Relaxed structures: Cu3AsS4

In Cu3AsS4, one Cu atom in 12 was replaced by Li or P. All runs used one cell of 32 atoms, in which the atoms and the lattice relaxed.

Li substituting for Cu in Cu3AsS4 (P-43m), 1 in 12, relaxed in r2SCAN:
{"group": "I-42m", "cell": {"a": 10.576, "c": 10.473}, "sites": [["As", "8i", 0.2478, 0.2478, 0.0005], ["Cu", "2a", 0, 0, 0], ["Cu", "4c", 0, 0.5, 0], ["Cu", "16j", 0.0003, 0.2515, 0.2503], ["Li", "2b", 0, 0, 0.5], ["S", "8i", 0.1228, 0.1228, 0.1277], ["S", "8i", 0.1311, 0.1311, 0.6273], ["S", "16j", 0.1233, 0.3762, 0.8744]]}

Li substituting for Cu in Cu3AsS4 (P-43m), 1 in 12, relaxed in PBEsol:
{"group": "I-42m", "cell": {"a": 10.511, "c": 10.403}, "sites": [["As", "8i", 0.2475, 0.2475, 0.0004], ["Cu", "2a", 0, 0, 0], ["Cu", "4c", 0, 0.5, 0], ["Cu", "16j", 0.0004, 0.2515, 0.2504], ["Li", "2b", 0, 0, 0.5], ["S", "8i", 0.121, 0.121, 0.1297], ["S", "8i", 0.13, 0.13, 0.6296], ["S", "16j", 0.1214, 0.3782, 0.8726]]}

P substituting for Cu in Cu3AsS4 (P-43m), 1 in 12, relaxed in r2SCAN:
{"group": "I-42m", "cell": {"a": 10.806, "c": 10.293}, "sites": [["As", "8i", 0.243, 0.243, 0.9927], ["Cu", "2a", 0, 0, 0], ["Cu", "4c", 0, 0.5, 0], ["Cu", "16j", 0.0155, 0.2482, 0.256], ["P", "2b", 0, 0, 0.5], ["S", "8i", 0.1012, 0.1012, 0.6327], ["S", "8i", 0.1218, 0.1218, 0.1181], ["S", "16j", 0.1153, 0.3655, 0.867]]}

P substituting for Cu in Cu3AsS4 (P-43m), 1 in 12, relaxed in PBEsol:
{"group": "I-42m", "cell": {"a": 10.671, "c": 10.287}, "sites": [["As", "8i", 0.2453, 0.2453, 0.9927], ["Cu", "2a", 0, 0, 0], ["Cu", "4c", 0, 0.5, 0], ["Cu", "16j", 0.0146, 0.2483, 0.2552], ["P", "2b", 0, 0, 0.5], ["S", "8i", 0.1018, 0.1018, 0.6365], ["S", "8i", 0.1219, 0.1219, 0.1193], ["S", "16j", 0.1138, 0.3684, 0.8668]]}
